Relaxed structures: IrCo2NiAl4

In IrCo2NiAl4, every Al atom was replaced by Cu, Ge or Pt. Each began in the structure of IrCo2NiAl4, and the atoms and the lattice relaxed within its symmetry.

IrCo2NiCu4 (P4/mmm), held on the lattice of IrCo2NiAl4, spin-polarized, relaxed in PBEsol (VASP):
{"group": "P4/mmm", "cell": {"a": 2.899, "c": 11.391}, "sites": [["Co", "2h", 0.5, 0.5, 0.2417], ["Cu", "2g", 0, 0, 0.1199], ["Cu", "2g", 0, 0, 0.3623], ["Ir", "1d", 0.5, 0.5, 0.5], ["Ni", "1c", 0.5, 0.5, 0]]}
